Relaxed structures: Ba2CrNbO6

In Ba2CrNbO6, a fraction x of the O atoms was replaced by S. Every composition used one cell of 10 atoms with 6 of these sites, and the atoms and the lattice relaxed.

Ba2CrNbO6 (Fm-3m), spin-polarized, not the ground state, relaxed in MS1 (VASP):
{"group": "Fm-3m", "cell": {"a": 8.077}, "sites": [["Ba", "8c", 0.25, 0.25, 0.25], ["Cr", "4a", 0, 0, 0], ["Nb", "4b", 0, 0, 0.5], ["O", "24e", 0, 0, 0.2517]]}

Ba2CrNbO6 (Fm-3m), spin-polarized, not the ground state, relaxed in HISS (our DFT code):
{"group": "Fm-3m", "cell": {"a": 8.009}, "sites": [["Ba", "8c", 0.25, 0.25, 0.25], ["Cr", "4a", 0, 0, 0], ["Nb", "4b", 0, 0, 0.5], ["O", "24e", 0, 0, 0.2524]]}

Ba2CrNbSO5 (I4mm), spin-polarized, not the ground state, relaxed in PBEsol (our DFT code):
{"group": "I4mm", "cell": {"a": 5.704, "c": 8.81}, "sites": [["Ba", "4b", 0, 0.5, 0.2292], ["Cr", "2a", 0, 0, 0.0171], ["Nb", "2a", 0, 0, 0.4783], ["O", "2a", 0, 0, 0.2561], ["O", "8c", 0.2462, 0.2462, 0.5061], ["S", "2a", 0, 0, 0.7655]]}

Ba2CrNbSO5 (I4mm), spin-polarized, not the ground state, relaxed in HSE06 (our DFT code):
{"group": "I4mm", "cell": {"a": 5.729, "c": 8.954}, "sites": [["Ba", "4b", 0, 0.5, 0.2272], ["Cr", "2a", 0, 0, 0.0155], ["Nb", "2a", 0, 0, 0.477], ["O", "2a", 0, 0, 0.2605], ["O", "8c", 0.2435, 0.2435, 0.5067], ["S", "2a", 0, 0, 0.7657]]}

Ba2CrNbS4O2 (I4/mmm), spin-polarized, not the ground state, relaxed in PBEsol (our DFT code):
{"group": "I4/mmm", "cell": {"a": 6.913, "c": 7.78}, "sites": [["Ba", "4d", 0, 0.5, 0.25], ["Cr", "2a", 0, 0, 0], ["Nb", "2b", 0, 0, 0.5], ["O", "4e", 0, 0, 0.2527], ["S", "8h", 0.2451, 0.2451, 0]]}

Ba2CrNbS4O2 (I4/mmm), spin-polarized, not the ground state, relaxed in MS1 (VASP):
{"group": "I4/mmm", "cell": {"a": 7.055, "c": 7.891}, "sites": [["Ba", "4d", 0, 0.5, 0.25], ["Cr", "2a", 0, 0, 0], ["Nb", "2b", 0, 0, 0.5], ["O", "4e", 0, 0, 0.2574], ["S", "8h", 0.2467, 0.2467, 0]]}

Ba2CrNbS4O2 (I4/mmm), spin-polarized, not the ground state, relaxed in HISS (our DFT code):
{"group": "I4/mmm", "cell": {"a": 7.015, "c": 7.8}, "sites": [["Ba", "4d", 0, 0.5, 0.25], ["Cr", "2a", 0, 0, 0], ["Nb", "2b", 0, 0, 0.5], ["O", "4e", 0, 0, 0.2578], ["S", "8h", 0.2475, 0.2475, 0]]}

Ba2CrNbS4O2 (I4/mmm), spin-polarized, not the ground state, relaxed in HSE06 (our DFT code):
{"group": "I4/mmm", "cell": {"a": 7.019, "c": 7.829}, "sites": [["Ba", "4d", 0, 0.5, 0.25], ["Cr", "2a", 0, 0, 0], ["Nb", "2b", 0, 0, 0.5], ["O", "4e", 0, 0, 0.2575], ["S", "8h", 0.247, 0.247, 0]]}

Ba2CrNbS5O (I4mm), spin-polarized, not the ground state, unstable to distortion according to a learned potential, relaxed in PBEsol (our DFT code):
{"group": "I4mm", "cell": {"a": 6.806, "c": 8.635}, "sites": [["Ba", "4b", 0, 0.5, 0.2536], ["Cr", "2a", 0, 0, 0.9815], ["Nb", "2a", 0, 0, 0.5273], ["O", "2a", 0, 0, 0.7441], ["S", "2a", 0, 0, 0.2421], ["S", "8c", 0.2463, 0.2463, 0.9995]]}

Ba2CrNbS5O (I4mm), spin-polarized, not the ground state, unstable to distortion according to a learned potential, relaxed in HSE06 (our DFT code) (doubtful: it relaxed to a cell whose proportions differ from the given one's by over 8%):
{"group": "I4mm", "cell": {"a": 6.764, "c": 9.64}, "sites": [["Ba", "4b", 0, 0.5, 0.2434], ["Cr", "2a", 0, 0, 0.975], ["Nb", "2a", 0, 0, 0.4714], ["O", "2a", 0, 0, 0.29], ["S", "2a", 0, 0, 0.7458], ["S", "8c", 0.2453, 0.2453, 0.0077]]}

Ba2CrNbS6 (Fm-3m), spin-polarized, not the ground state, unstable to distortion according to a learned potential, relaxed in PBEsol (our DFT code):
{"group": "Fm-3m", "cell": {"a": 9.486}, "sites": [["Ba", "8c", 0.25, 0.25, 0.25], ["Cr", "4a", 0, 0, 0], ["Nb", "4b", 0, 0, 0.5], ["S", "24e", 0, 0, 0.2457]]}

Ba2CrNbS6 (Fm-3m), spin-polarized, not the ground state, unstable to distortion according to a learned potential, relaxed in MS1 (VASP):
{"group": "Fm-3m", "cell": {"a": 9.68}, "sites": [["Ba", "8c", 0.25, 0.25, 0.25], ["Cr", "4a", 0, 0, 0], ["Nb", "4b", 0, 0, 0.5], ["S", "24e", 0, 0, 0.2481]]}

Ba2CrNbS6 (Fm-3m), spin-polarized, not the ground state, unstable to distortion according to a learned potential, relaxed in HISS (our DFT code):
{"group": "Fm-3m", "cell": {"a": 9.606}, "sites": [["Ba", "8c", 0.25, 0.25, 0.25], ["Cr", "4a", 0, 0, 0], ["Nb", "4b", 0, 0, 0.5], ["S", "24e", 0, 0, 0.2489]]}

Ba2CrNbS6 (Fm-3m), spin-polarized, not the ground state, unstable to distortion according to a learned potential, relaxed in HSE06 (our DFT code):
{"group": "Fm-3m", "cell": {"a": 9.62}, "sites": [["Ba", "8c", 0.25, 0.25, 0.25], ["Cr", "4a", 0, 0, 0], ["Nb", "4b", 0, 0, 0.5], ["S", "24e", 0, 0, 0.2484]]}
